Relaxed structures from a DFT study of interstitial As in ZnInGaO4 (R3m)

They can include metastable forms and reference structures, such as a clean host or a free molecule. Learned potentials proposed many of the starting structures, and made any amorphous part.

A periodic cell (AsGa9In9O36Zn9, charge +4, atomic moments summing to 0.7 μB), relaxed in r2SCAN:
64
Lattice="-4.966 -8.6013 0 4.966 -8.6013 0 -1.6553 -4.7785 8.5883" pbc="T T T"
Zn -3.162 -5.733 0.037
Zn -1.588 -3.005 0.039
Zn -1.566 -14.108 0.183
Zn 1.474 -8.797 0.177
As -4.889 -8.659 0.2
O -3.409 -9.513 0.45
O 0.083 -15.509 0.519
O 3.528 -9.533 0.518
O 1.811 -6.791 0.458
O 1.67 -12.441 0.61
O -1.617 -12.287 0.642
O -0.119 -9.676 0.64
O -1.553 -6.715 0.575
O 0.063 -3.912 0.578
O 0.062 -17.252 2.364
O -1.553 -14.365 2.37
O 1.716 -8.697 2.365
O 1.688 -14.388 2.495
O 3.361 -11.489 2.493
O -3.304 -11.44 2.505
O -1.686 -8.637 2.505
Ga 1.752 -6.761 2.522
Ga -1.583 -6.721 2.544
O 0.112 -5.81 2.527
Ga 0.054 -3.886 2.546
Ga 1.704 -12.466 2.563
Ga -1.648 -12.422 2.575
Ga -0.011 -9.586 2.574
Ga 0.06 -15.311 2.66
O 0.045 -11.508 2.738
Ga 3.341 -9.619 2.658
Ga -3.258 -9.598 2.757
O -3.177 -15.384 4.44
O -1.586 -18.149 4.523
O 0.017 -15.378 4.524
O -4.944 -12.496 4.518
O -1.707 -12.546 4.483
O 0.069 -9.473 4.483
O -1.592 -6.694 4.518
O 1.764 -12.502 4.561
O -3.296 -9.578 4.609
In -0.035 -11.462 5.217
In 1.682 -14.46 5.5
In 3.418 -11.449 5.5
In 0.128 -5.823 5.45
In -1.625 -14.396 5.611
In 1.712 -8.618 5.614
In 0.05 -17.246 5.715
In -3.273 -11.522 5.658
In -1.6 -8.628 5.658
O -3.303 -13.456 6.632
O -1.532 -10.597 6.569
O 0.06 -7.634 6.636
O -1.616 -16.281 6.653
O 0.059 -13.46 6.685
O -4.938 -10.578 6.682
O 1.748 -10.545 6.688
O -3.251 -7.656 6.682
O -1.808 -4.703 7.004
Zn 1.343 -12.258 7.447
Zn -1.553 -10.578 8.536
Zn -1.599 -16.29 8.575
Zn -3.275 -13.361 8.577
Zn 0 -7.71 8.582

A periodic cell (AsGa25In25O100Zn25, charge +1), relaxed in r2SCAN:
176
Lattice="-8.2766 -4.7785 8.5883 0 9.557 8.5883 -8.2766 4.7785 -8.5883" pbc="T T T"
O -8.35 4.737 -6.195
Ga -6.644 3.822 -6.086
Ga -8.29 6.672 -6.086
Ga -9.963 3.805 -6.019
O -9.97 3.8 -4.114
O -6.672 3.843 -4.142
O -8.284 6.638 -4.142
In -13.233 1.918 -3.055
In -6.637 1.925 -3.057
In -4.99 4.8 -3.063
In -9.928 7.626 -3.058
In -6.616 7.617 -3.061
In -9.942 1.906 -2.979
In -3.346 1.973 -3.014
In -11.595 4.773 -2.98
In -8.291 4.771 -3.022
In -8.242 10.455 -3.012
O -11.598 2.861 -1.961
O -8.287 2.871 -1.97
O -5.028 2.934 -1.99
O -9.934 5.725 -1.97
O -6.632 5.729 -1.981
O -8.253 8.517 -1.989
Zn -11.596 2.861 0.012
Zn -8.288 2.871 0.004
Zn -5.028 2.956 -0.035
Zn -9.934 5.723 0.004
Zn -6.623 5.733 -0.019
Zn -8.23 8.501 -0.034
Zn -3.726 0.282 0.188
Zn -9.904 10.946 0.201
O -13.254 1.905 0.55
O -9.937 1.907 0.554
O -6.617 1.917 0.556
O -3.342 2.098 0.611
O -11.593 4.776 0.553
O -8.27 4.783 0.554
O -4.963 4.824 0.573
O -9.93 7.65 0.557
O -6.581 7.624 0.573
O -8.132 10.393 0.611
O -3.3 -0.005 2.343
O -9.932 11.479 2.34
Ga -11.604 -0.947 2.526
Ga -8.294 -0.945 2.53
O -13.265 0.001 2.507
O -9.95 0.004 2.516
Ga -13.249 1.908 2.517
Ga -9.938 1.911 2.528
Ga -6.634 1.92 2.533
O -14.908 2.848 2.504
O -11.594 2.862 2.497
O -8.286 2.868 2.499
O -4.991 2.877 2.547
O -1.643 2.877 2.528
Ga -14.9 4.759 2.526
Ga -11.591 4.771 2.527
Ga -8.28 4.776 2.528
Ga -4.973 4.785 2.534
Ga -1.651 4.785 2.527
O -13.248 5.714 2.513
O -9.936 5.725 2.497
O -6.63 5.729 2.531
O -3.309 5.737 2.536
Ga -13.244 7.624 2.528
Ga -9.932 7.63 2.533
Ga -6.618 7.636 2.535
Ga -3.315 7.643 2.546
O -8.281 8.572 2.543
O -4.964 8.602 2.533
Ga -4.959 10.515 2.526
O -6.608 11.477 2.522
Ga -5.016 -0.966 2.555
O -6.654 0.021 2.551
Ga -3.312 1.963 2.561
O -11.588 8.56 2.556
Ga -11.625 10.472 2.56
Ga -8.231 10.485 2.563
O -11.608 -0.932 4.476
O -8.286 -0.935 4.482
O -4.936 -0.929 4.467
O -13.239 1.916 4.466
O -9.939 1.915 4.476
O -6.641 1.918 4.486
O -3.312 1.863 4.468
O -14.89 4.751 4.476
O -11.589 4.772 4.474
O -8.294 4.77 4.476
O -4.978 4.761 4.479
O -1.646 4.775 4.477
O -13.233 7.625 4.481
O -9.934 7.624 4.486
O -6.641 7.645 4.48
O -3.339 7.632 4.509
O -11.55 10.527 4.469
O -8.32 10.535 4.467
O -4.97 10.526 4.473
In -6.625 0.019 5.543
In -4.989 2.849 5.539
In -11.589 2.868 5.547
In -6.65 5.717 5.542
In -3.333 5.679 5.537
In -11.574 8.589 5.537
In -8.303 8.591 5.542
In -5.025 8.614 5.542
In -8.243 -2.81 5.55
In -9.945 0.015 5.555
In -8.29 2.868 5.557
In -13.237 5.715 5.556
In -9.941 5.721 5.557
In -14.833 8.604 5.55
O -9.935 -1.891 6.615
O -6.583 -1.874 6.599
O -11.603 0.966 6.616
O -8.286 0.959 6.616
O -4.977 0.953 6.618
O -13.244 3.806 6.618
O -9.942 3.817 6.604
O -6.635 3.811 6.616
O -3.333 3.753 6.586
O -14.885 6.679 6.615
O -11.591 6.682 6.615
O -8.295 6.683 6.615
O -5.02 6.659 6.578
O -9.942 9.548 6.617
O -13.192 9.571 6.598
O -6.695 9.574 6.589
O -1.619 6.225 6.828
O -3.697 9.824 6.816
As -2.523 8.087 7.335
Zn -8.169 -4.713 8.482
Zn -3.352 3.718 8.543
Zn -9.929 3.825 8.543
Zn -4.956 6.698 8.547
Zn -6.729 9.578 8.547
Zn -9.92 -1.869 8.57
Zn -6.614 -1.903 8.567
Zn -4.983 0.927 8.585
Zn -11.58 0.979 8.581
Zn -8.277 0.957 8.576
Zn -13.22 3.819 8.583
Zn -6.619 3.832 8.575
Zn -14.857 6.683 8.572
Zn -11.588 6.691 8.575
Zn -8.267 6.69 8.576
Zn -13.233 9.561 8.564
Zn -9.964 9.555 8.584
O -1.6 8.649 8.825
O -8.28 -2.845 9.127
O -6.634 -0.008 9.146
O -8.296 2.882 9.145
O -9.93 5.712 9.142
O -6.616 5.737 9.142
O -14.883 8.592 9.125
O -11.602 8.597 9.146
O -9.936 0.027 9.152
O -4.995 2.83 9.152
O -11.549 2.889 9.188
O -3.421 5.593 9.201
O -13.224 5.72 9.15
O -8.321 8.596 9.152
O -5.134 8.581 9.197
O -8.268 0.943 11.08
Ga -8.236 2.844 11.073
O -6.607 3.824 11.088
Ga -6.612 5.74 11.101
Ga -9.931 5.784 11.07
O -11.594 6.704 11.078
O -8.268 6.702 11.085
O -4.957 6.696 11.111
O -9.899 3.845 11.262
O -8.168 2.779 13.04
O -6.594 5.751 13.034
O -9.955 5.879 13.04
In -9.759 3.93 13.738
O -8.115 4.873 15.126

A periodic cell (AsGa25In25O100Zn25, charge +3), relaxed in r2SCAN:
176
Lattice="-8.2766 -4.7785 8.5883 0 9.557 8.5883 -8.2766 4.7785 -8.5883" pbc="T T T"
Zn -8.177 4.722 -8.229
O -8.255 4.767 -6.088
Ga -9.934 3.784 -5.971
Ga -6.573 3.795 -6
Ga -8.243 6.711 -5.97
O -9.934 3.843 -4.072
O -6.614 3.819 -4.081
O -8.295 6.681 -4.071
In -3.403 1.965 -3.392
In -13.228 1.906 -3.012
In -9.934 1.904 -3.032
In -6.639 1.904 -3.008
In -11.591 4.779 -2.974
In -8.276 4.778 -2.972
In -4.969 4.798 -3.008
In -9.934 7.649 -2.974
In -6.617 7.652 -3.031
In -8.265 10.504 -3.011
O -4.905 2.833 -2.038
O -11.593 2.858 -1.964
O -8.276 2.856 -1.963
O -6.611 5.74 -1.963
O -8.271 8.611 -1.963
O -9.933 5.735 -1.949
As -1.644 0.953 -1.165
Zn -4.982 2.877 -0.054
Zn -13.214 0.012 -0.011
Zn -6.656 0.009 -0.01
Zn -11.595 2.871 0.007
Zn -8.275 2.869 0.008
Zn -13.246 5.732 0.011
Zn -9.933 5.735 0.02
Zn -6.622 5.733 0.008
Zn -3.336 5.761 -0.01
Zn -11.587 8.606 0.011
Zn -8.284 8.607 0.007
Zn -6.616 11.438 -0.011
Zn -3.415 -0.06 0.335
Zn -1.656 2.989 0.338
O -13.266 1.91 0.549
O -9.935 1.909 0.536
O -6.603 1.908 0.549
O -11.593 4.778 0.549
O -8.273 4.777 0.55
O -4.953 4.766 0.549
O -9.934 7.651 0.549
O -6.621 7.65 0.536
O -8.286 10.534 0.55
O -3.354 1.937 0.616
Ga -11.577 -0.922 2.465
Ga -8.29 -0.92 2.466
O -13.229 0.006 2.511
O -9.934 0.022 2.472
O -6.637 0.005 2.511
O -3.332 -0.012 2.493
Ga -13.241 1.919 2.531
Ga -9.933 1.934 2.495
Ga -6.624 1.918 2.532
O -11.595 2.867 2.488
O -8.27 2.865 2.488
O -1.655 2.892 2.494
Ga -14.892 4.779 2.529
Ga -11.589 4.78 2.511
Ga -8.276 4.778 2.512
Ga -4.972 4.778 2.532
O -13.249 5.731 2.483
O -9.931 5.734 2.498
O -6.616 5.73 2.488
O -3.323 5.747 2.512
Ga -13.228 7.637 2.496
Ga -9.934 7.646 2.512
Ga -6.641 7.636 2.495
Ga -3.347 7.641 2.466
O -11.587 8.609 2.483
O -8.28 8.608 2.488
O -4.986 8.592 2.473
Ga -11.584 10.508 2.529
Ga -8.282 10.508 2.531
Ga -4.99 10.487 2.465
O -6.619 11.454 2.512
Ga -5.014 -0.983 2.585
Ga -3.341 1.929 2.612
O -14.882 2.878 2.564
O -4.981 2.876 2.557
Ga -1.656 4.835 2.586
O -9.934 11.45 2.564
O -9.935 1.957 4.447
O -13.211 7.628 4.446
O -6.662 7.625 4.447
O -4.976 -0.959 4.503
O -11.545 -0.868 4.452
O -8.325 -0.862 4.452
O -13.239 1.904 4.488
O -6.627 1.904 4.489
O -3.296 1.903 4.514
O -14.906 4.791 4.487
O -11.597 4.779 4.452
O -8.274 4.777 4.453
O -4.962 4.788 4.489
O -1.657 4.789 4.504
O -3.415 7.642 4.452
O -9.937 7.654 4.452
O -5.021 10.432 4.452
O -11.602 10.514 4.487
O -8.268 10.513 4.488
In -8.189 -2.812 5.18
In -1.659 8.5 5.183
In -9.935 0.096 5.5
In -11.594 2.885 5.53
In -8.275 2.884 5.529
In -13.237 5.727 5.531
In -9.936 5.737 5.491
In -6.635 5.724 5.529
In -14.824 8.559 5.505
In -11.578 8.6 5.531
In -8.295 8.598 5.53
In -5.051 8.556 5.5
In -6.622 0.02 5.579
In -4.973 2.872 5.562
In -3.328 5.725 5.579
O -6.687 -1.946 6.545
O -1.658 6.765 6.546
O -9.929 -2.21 6.575
O -11.561 0.95 6.612
O -8.308 0.949 6.612
O -4.978 0.958 6.627
O -13.238 3.831 6.597
O -9.935 3.837 6.573
O -6.631 3.828 6.6
O -3.319 3.832 6.627
O -14.898 6.723 6.612
O -11.582 6.687 6.575
O -8.29 6.685 6.573
O -4.976 6.721 6.612
O -13.271 9.541 6.612
O -9.937 9.549 6.596
O -6.603 9.538 6.612
O -3.048 9.707 6.577
Zn -6.609 -1.9 8.528
Zn -9.934 3.827 8.51
Zn -11.59 6.692 8.514
Zn -8.28 6.69 8.51
Zn -1.659 6.674 8.529
Zn -8.258 0.985 8.576
Zn -13.253 3.82 8.55
Zn -6.617 3.82 8.554
Zn -4.981 6.66 8.576
Zn -9.934 9.569 8.55
O -6.64 -0.014 9.135
O -11.573 2.897 9.121
O -8.297 2.897 9.122
O -4.973 2.872 9.123
O -13.217 5.737 9.118
O -9.933 5.736 9.144
O -6.656 5.738 9.122
O -3.308 5.758 9.135
O -11.576 8.579 9.118
O -8.294 8.575 9.12
O -8.231 -2.838 9.21
O -9.935 0.086 9.17
O -1.657 8.548 9.209
O -14.827 8.561 9.173
O -5.041 8.562 9.169
Ga -9.935 5.737 11.038
O -8.266 0.966 11.092
Ga -8.244 2.861 11.057
O -6.606 3.814 11.059
Ga -6.599 5.71 11.056
O -4.968 6.676 11.092
O -9.934 3.79 11.192
O -11.619 6.709 11.18
O -8.249 6.708 11.192
O -8.179 2.863 13.038
O -9.938 5.738 12.971
O -6.568 5.652 13.038
O -8.53 4.927 15.15

A periodic cell (AsGa25In25O100Zn25, charge +5), relaxed in r2SCAN:
176
Lattice="-8.2766 -4.7785 8.5883 0 9.557 8.5883 -8.2766 4.7785 -8.5883" pbc="T T T"
Ga -9.926 3.817 -6.064
Ga -6.623 3.827 -6.059
O -8.28 4.792 -6.084
Ga -8.298 6.688 -6.044
O -9.882 3.789 -4.117
O -6.617 3.82 -4.123
O -8.247 6.705 -4.099
In -9.915 1.887 -3.052
In -6.617 1.906 -3.059
In -3.328 1.889 -3.05
In -11.499 4.723 -3.101
In -8.251 4.77 -3.053
In -4.983 4.766 -3.055
In -13.237 1.889 -3.049
In -9.915 7.645 -3.04
In -6.625 7.632 -2.972
In -8.281 10.518 -2.936
O -11.589 2.876 -1.986
O -8.273 2.861 -1.999
O -4.974 2.856 -1.983
O -9.944 5.722 -1.985
O -6.62 5.715 -1.964
O -8.286 8.591 -1.95
Zn -8.261 2.857 -0.071
Zn -9.927 0.011 0
Zn -6.62 0.038 -0.036
Zn -0.027 -0.005 0.026
Zn -14.917 2.716 -0.046
Zn -11.596 2.743 -0.05
Zn -4.999 2.846 -0.036
Zn -1.747 2.761 -0.022
Zn -6.63 5.722 -0.003
Zn -3.403 5.7 0.017
Zn -9.831 5.798 -0.048
Zn -8.247 8.617 0.022
Zn -11.471 8.687 -0.044
As -13.227 5.719 0.142
Zn -4.96 8.584 0.08
Zn -6.634 11.474 0.081
O -11.762 4.877 0.323
O -13.251 1.91 0.561
O -6.654 1.93 0.619
O -3.386 1.887 0.615
O -9.916 1.955 0.565
O -8.307 4.74 0.565
O -5.014 4.728 0.587
O -9.938 7.648 0.561
O -6.631 7.621 0.564
O -8.308 10.512 0.565
O -14.915 2.919 2.434
O -11.606 2.957 2.411
O -13.211 5.712 2.359
O -10.022 5.701 2.41
O -11.645 8.583 2.43
Ga -11.594 -0.958 2.527
Ga -8.305 -0.939 2.524
O -13.243 0.024 2.51
O -9.95 0.022 2.502
Ga -13.255 1.924 2.54
Ga -9.973 1.913 2.495
Ga -6.627 1.912 2.542
Ga -8.3 4.811 2.496
Ga -4.998 4.792 2.524
O -6.652 5.736 2.506
O -3.334 5.725 2.54
Ga -9.952 7.645 2.541
Ga -3.286 7.636 2.523
Ga -6.625 7.651 2.527
O -8.301 8.585 2.508
O -4.946 8.585 2.475
Ga -11.599 10.527 2.543
Ga -8.284 10.509 2.529
Ga -4.963 10.509 2.523
O -9.948 11.46 2.503
O -6.625 11.467 2.487
Ga -4.965 -0.917 2.558
O -3.307 -0.006 2.619
Ga -3.348 1.885 2.561
O -1.701 2.819 2.615
Ga -1.725 4.721 2.594
O -6.637 0.018 2.661
O -8.295 2.875 2.708
O -4.992 2.867 2.663
Ga -14.907 4.759 2.698
Ga -13.233 7.655 2.699
Ga -11.58 4.771 2.781
O -11.616 -0.981 4.466
O -8.37 -0.973 4.486
O -10.068 1.87 4.459
O -13.245 1.956 4.477
O -1.626 4.802 4.502
O -8.313 4.91 4.46
O -5.001 4.861 4.487
O -9.974 7.621 4.477
O -6.619 7.679 4.467
O -3.278 7.67 4.461
O -11.585 10.47 4.488
O -8.275 10.505 4.466
O -4.966 10.51 4.455
O -4.958 -0.896 4.572
O -6.626 1.91 4.623
O -3.361 1.869 4.572
O -14.861 4.817 4.552
O -11.62 4.795 4.622
O -13.26 7.589 4.553
In -8.417 2.942 5.174
In -6.702 -0.099 5.438
In -4.925 2.98 5.438
In -8.277 8.618 5.535
In -4.958 8.624 5.536
In -8.319 -2.904 5.554
In -10.007 -0.04 5.554
In -6.628 5.813 5.551
In -3.303 5.783 5.551
In -11.579 8.605 5.619
In -1.651 8.596 5.566
In -11.626 2.845 5.673
In -9.935 5.774 5.673
In -14.909 8.596 5.652
In -13.255 5.737 5.767
O -9.958 -1.935 6.616
O -6.641 -1.923 6.599
O -11.607 0.92 6.642
O -9.859 3.777 6.585
O -3.317 3.839 6.602
O -8.258 6.72 6.642
O -4.962 6.718 6.612
O -1.664 6.704 6.639
O -13.243 9.566 6.636
O -9.918 9.56 6.626
O -6.618 9.566 6.606
O -3.313 9.555 6.614
O -8.288 0.884 6.691
O -13.261 3.796 6.691
O -6.566 3.864 6.692
O -14.924 6.7 6.693
O -11.577 6.712 6.692
O -5.217 1.094 6.978
Zn -7.022 2.14 7.379
Zn -9.912 3.81 8.572
Zn -1.668 6.713 8.614
Zn -8.295 6.784 8.605
Zn -4.922 6.816 8.558
Zn -13.244 9.52 8.608
Zn -3.327 9.564 8.564
Zn -8.539 0.802 8.748
Zn -6.616 4.121 8.749
Zn -11.57 6.69 8.669
O -8.142 2.786 9.018
O -6.427 0.087 9.079
O -4.952 2.647 9.077
O -11.54 2.831 9.134
O -13.239 5.73 9.145
O -9.878 5.709 9.134
O -8.317 -2.834 9.16
O -10.083 -0.132 9.214
O -3.363 5.748 9.161
O -6.581 5.927 9.215
O -14.914 8.625 9.154
O -11.573 8.62 9.152
O -1.693 8.621 9.162
O -8.258 8.665 9.174
O -4.986 8.671 9.201
O -8.258 0.896 10.948
O -6.562 3.828 10.947
O -9.849 3.773 11.008
Ga -9.913 5.714 11.112
O -11.565 6.677 11.061
O -8.281 6.71 11.124
Ga -8.228 2.835 11.152
Ga -6.61 5.814 11.18
O -4.952 6.748 11.21
O -9.94 5.689 13.049
O -8.215 2.827 13.057
O -6.634 5.688 13.089
O -8.296 4.772 15.227

A periodic cell (AsGa25In25O100Zn25, charge +2, atomic moments summing to 0.8 μB), relaxed in r2SCAN:
176
Lattice="-8.2766 -4.7785 8.5883 0 9.557 8.5883 -8.2766 4.7785 -8.5883" pbc="T T T"
O -8.364 4.727 -6.206
Ga -6.648 3.823 -6.084
Ga -8.29 6.665 -6.084
Ga -9.964 3.8 -5.959
O -9.968 3.8 -4.076
O -6.676 3.848 -4.138
O -8.282 6.63 -4.138
In -6.638 1.933 -3.052
In -4.988 4.803 -3.06
In -9.921 7.62 -3.053
In -6.612 7.616 -3.059
In -13.24 1.913 -3.044
In -9.943 1.901 -2.957
In -3.341 1.997 -3.022
In -11.6 4.772 -2.957
In -8.285 4.773 -2.996
In -8.22 10.446 -3.022
O -11.607 2.854 -1.95
O -8.281 2.866 -1.957
O -5.015 2.924 -1.983
O -9.934 5.73 -1.957
O -6.624 5.733 -1.971
O -8.254 8.531 -1.983
Zn -9.961 0.001 0.005
Zn -6.721 0.024 -0.028
Zn -11.594 2.863 0.023
Zn -8.28 2.874 0.017
Zn -5.031 2.979 -0.027
Zn -13.256 5.706 0.006
Zn -9.929 5.728 0.018
Zn -6.615 5.736 -0.008
Zn -8.209 8.483 -0.026
Zn -3.729 0.328 0.196
Zn -9.866 10.896 0.211
O -13.255 1.904 0.551
O -9.931 1.91 0.556
O -6.603 1.92 0.56
O -3.338 2.118 0.618
O -11.588 4.78 0.556
O -8.262 4.788 0.559
O -4.949 4.837 0.585
O -6.56 7.628 0.585
O -9.921 7.662 0.56
O -8.108 10.38 0.619
O -3.287 -0.002 2.349
O -9.924 11.485 2.343
Ga -11.606 -0.941 2.522
Ga -8.29 -0.945 2.532
O -13.272 -0.003 2.497
O -9.947 0.003 2.512
O -6.641 0.014 2.531
Ga -13.249 1.907 2.517
Ga -9.936 1.912 2.527
Ga -6.629 1.919 2.537
O -14.915 2.842 2.493
O -11.594 2.863 2.495
O -8.28 2.869 2.499
O -1.636 2.881 2.539
Ga -14.895 4.755 2.523
Ga -11.588 4.774 2.528
Ga -8.276 4.779 2.532
Ga -4.97 4.789 2.54
Ga -1.646 4.788 2.53
O -13.248 5.718 2.509
O -9.932 5.73 2.497
O -6.624 5.731 2.536
Ga -13.241 7.627 2.532
Ga -9.928 7.634 2.536
Ga -6.611 7.635 2.542
Ga -3.307 7.647 2.528
O -11.585 8.574 2.55
Ga -4.955 10.517 2.53
O -6.602 11.478 2.534
Ga -5.005 -0.967 2.559
Ga -3.307 1.969 2.576
O -4.985 2.882 2.559
O -3.303 5.748 2.573
O -8.271 8.572 2.555
O -4.948 8.6 2.568
Ga -11.623 10.482 2.561
Ga -8.225 10.483 2.577
O -11.61 -0.918 4.472
O -8.281 -0.938 4.48
O -4.937 -0.937 4.475
O -13.242 1.914 4.462
O -9.935 1.921 4.473
O -6.633 1.911 4.487
O -3.31 1.864 4.483
O -14.879 4.743 4.472
O -11.583 4.774 4.472
O -8.288 4.775 4.478
O -4.978 4.766 4.487
O -1.636 4.785 4.495
O -13.233 7.631 4.483
O -9.938 7.636 4.488
O -6.634 7.645 4.489
O -3.295 7.654 4.537
O -11.559 10.529 4.473
O -8.315 10.536 4.483
O -4.954 10.531 4.491
In -9.941 0.027 5.546
In -4.986 2.849 5.548
In -11.589 2.869 5.538
In -8.284 2.869 5.549
In -13.227 5.715 5.548
In -9.937 5.729 5.55
In -6.645 5.722 5.548
In -3.329 5.67 5.518
In -11.581 8.591 5.546
In -5.025 8.624 5.528
In -8.26 -2.817 5.555
In -6.627 0.012 5.551
In -14.849 8.594 5.553
In -8.301 8.593 5.552
O -9.934 -1.884 6.613
O -6.605 -1.897 6.606
O -11.599 0.969 6.613
O -8.284 0.962 6.615
O -4.981 0.953 6.626
O -13.24 3.809 6.614
O -9.938 3.821 6.601
O -6.629 3.818 6.616
O -3.316 3.775 6.593
O -14.882 6.676 6.612
O -11.589 6.683 6.616
O -8.287 6.686 6.617
O -4.984 6.678 6.584
O -9.943 9.544 6.625
O -13.224 9.564 6.604
O -6.667 9.577 6.596
O -1.589 6.358 6.816
O -3.553 9.78 6.797
As -2.571 8.047 7.375
Zn -9.924 3.829 8.535
Zn -9.915 -1.859 8.569
Zn -6.617 -1.907 8.577
Zn -11.574 0.985 8.572
Zn -8.276 0.955 8.572
Zn -3.349 3.718 8.551
Zn -13.211 3.821 8.573
Zn -6.62 3.825 8.573
Zn -14.846 6.68 8.569
Zn -11.589 6.694 8.572
Zn -8.273 6.694 8.575
Zn -4.993 6.678 8.563
Zn -13.236 9.56 8.573
O -1.651 8.603 8.79
O -8.293 -2.868 9.116
O -6.636 -0.011 9.144
O -8.296 2.878 9.142
O -9.932 5.715 9.14
O -6.628 5.73 9.146
O -14.905 8.59 9.115
O -11.604 8.598 9.145
O -9.938 0.031 9.159
O -4.992 2.838 9.155
O -11.544 2.893 9.182
O -3.402 5.622 9.181
O -13.221 5.715 9.158
O -8.312 8.598 9.153
O -5.09 8.585 9.177
O -8.264 0.939 11.085
Ga -8.229 2.837 11.064
O -6.609 3.823 11.094
Ga -6.622 5.734 11.113
Ga -9.936 5.792 11.06
O -11.597 6.709 11.083
O -8.27 6.7 11.089
O -4.968 6.691 11.105
O -9.894 3.846 11.268
O -8.175 2.766 13.041
O -9.966 5.886 13.035
O -6.62 5.739 13.056
In -9.777 3.924 13.654
O -8.266 4.788 15.094
Zn -8.193 4.827 17.072

A periodic cell (AsGa25In25O100Zn25, charge +3), relaxed in r2SCAN:
176
Lattice="-8.2766 -4.7785 8.5883 0 9.557 8.5883 -8.2766 4.7785 -8.5883" pbc="T T T"
Ga -9.958 3.832 -6.072
Ga -6.658 3.804 -6.111
O -8.294 4.774 -6.068
Ga -8.261 6.668 -6.059
O -9.985 3.818 -4.122
O -6.733 3.784 -4.137
O -8.238 6.638 -4.056
In -4.967 4.64 -3.44
In -13.245 1.916 -3.057
In -8.35 4.727 -3.078
In -6.637 7.72 -3.14
In -9.957 1.903 -3.048
In -6.639 1.874 -3.036
In -3.293 1.874 -3.036
In -11.613 4.782 -3.047
In -9.943 7.641 -3.031
In -8.278 10.542 -3.015
O -4.966 2.892 -2.078
O -11.599 2.874 -1.979
O -8.287 2.874 -1.986
O -9.923 5.729 -1.978
O -8.266 8.59 -1.995
O -6.415 5.68 -1.878
As -4.973 6.164 -0.862
Zn -4.962 2.8 -0.109
Zn -6.617 0.004 0
Zn -3.313 0.005 -0.003
Zn -14.883 2.849 -0.023
Zn -11.607 2.844 -0.024
Zn -8.314 2.79 -0.033
Zn -10.073 5.736 -0.021
Zn -8.368 8.692 -0.03
O -4.926 4.806 0.312
Zn -7.169 5.919 0.274
O -6.621 1.941 0.543
O -3.305 1.94 0.545
O -13.246 1.877 0.593
O -9.967 1.898 0.571
O -11.636 4.738 0.576
O -8.475 4.668 0.597
O -9.934 7.627 0.557
O -6.705 7.742 0.58
O -8.29 10.552 0.561
O -4.965 2.95 2.427
O -6.631 5.712 2.369
O -3.296 5.706 2.393
Ga -11.55 -0.974 2.477
Ga -8.251 -0.946 2.514
Ga -4.965 -0.946 2.523
O -9.913 -0.003 2.518
O -6.608 0.03 2.494
O -3.322 0.03 2.5
Ga -13.244 1.908 2.519
Ga -9.947 1.891 2.527
Ga -6.611 1.931 2.522
Ga -3.318 1.929 2.525
Ga -14.883 4.789 2.529
Ga -11.601 4.788 2.529
O -13.241 5.747 2.519
O -9.946 5.74 2.536
Ga -13.243 7.654 2.532
Ga -9.941 7.65 2.54
O -11.586 8.604 2.498
O -8.297 8.617 2.533
O -4.966 8.597 2.461
Ga -11.589 10.518 2.527
Ga -8.292 10.526 2.534
Ga -4.965 10.521 2.53
O -9.94 11.482 2.509
O -6.624 11.463 2.503
O -8.297 2.834 2.564
O -1.632 2.831 2.574
O -14.895 2.866 2.584
O -11.59 2.865 2.584
Ga -8.341 4.73 2.598
Ga -1.581 4.728 2.608
Ga -4.966 4.807 2.628
Ga -6.638 7.69 2.578
Ga -3.293 7.686 2.575
O -13.242 -0.032 2.664
O -11.475 -0.993 4.451
O -8.227 -0.961 4.464
O -4.969 -0.95 4.468
O -13.247 1.902 4.505
O -9.972 1.862 4.528
O -6.595 1.935 4.476
O -3.341 1.936 4.478
O -14.898 4.831 4.478
O -11.59 4.83 4.476
O -8.257 4.79 4.502
O -4.969 4.819 4.514
O -1.67 4.787 4.51
O -6.615 7.615 4.483
O -3.321 7.616 4.482
O -13.245 7.668 4.476
O -9.934 7.651 4.487
O -11.596 10.515 4.47
O -8.287 10.514 4.483
O -4.967 10.491 4.469
In -11.577 2.939 5.447
In -8.254 -2.874 5.541
In -9.86 -0.049 5.509
In -6.6 0.003 5.541
In -14.897 8.617 5.544
In -11.591 8.615 5.544
In -1.647 8.605 5.546
In -8.268 2.863 5.554
In -4.968 2.877 5.594
In -6.624 5.743 5.639
In -3.308 5.744 5.634
In -13.243 5.786 5.556
In -9.932 5.761 5.566
In -8.287 8.604 5.554
In -4.966 8.594 5.575
O -9.924 -1.9 6.603
O -6.615 -1.905 6.611
O -8.29 0.952 6.61
O -4.969 0.958 6.623
O -13.243 3.838 6.582
O -9.946 3.811 6.59
O -6.631 3.817 6.636
O -3.305 3.819 6.634
O -14.899 6.709 6.623
O -11.587 6.707 6.621
O -8.285 6.702 6.629
O -4.965 6.703 6.647
O -1.65 6.705 6.628
O -6.625 9.545 6.616
O -3.306 9.546 6.614
O -13.245 9.57 6.597
O -9.938 9.564 6.611
O -11.811 0.915 6.698
Zn -13.243 9.558 8.532
Zn -9.89 -1.989 8.556
Zn -8.15 0.962 8.569
Zn -4.972 0.962 8.586
Zn -6.616 3.829 8.612
Zn -3.326 3.832 8.608
Zn -13.239 3.916 8.598
Zn -9.855 3.901 8.552
Zn -14.909 6.71 8.58
Zn -11.574 6.708 8.579
Zn -8.258 6.717 8.599
Zn -4.966 6.702 8.62
Zn -1.676 6.723 8.597
Zn -9.931 9.556 8.565
Zn -11.092 1.084 8.889
O -8.283 2.851 9.148
O -4.969 2.86 9.149
O -6.623 5.738 9.146
O -3.308 5.739 9.146
O -13.241 5.772 9.146
O -14.882 8.626 9.143
O -11.604 8.624 9.142
O -8.275 8.625 9.143
O -4.964 8.619 9.145
O -1.657 8.627 9.145
O -8.241 -2.882 9.162
O -9.729 -0.116 9.197
O -6.582 -0.038 9.165
O -11.506 2.939 9.172
O -9.922 5.763 9.15
O -8.258 0.965 11.125
Ga -8.268 2.873 11.127
O -9.914 3.838 11.135
O -6.622 3.827 11.086
Ga -9.917 5.746 11.121
Ga -6.619 5.74 11.115
O -11.583 6.685 11.092
O -8.269 6.704 11.09
O -4.965 6.701 11.086
O -8.275 2.873 13.077
O -9.921 5.74 13.072
O -6.618 5.738 13.057
O -8.275 4.787 15.199
Zn -8.279 4.777 17.153
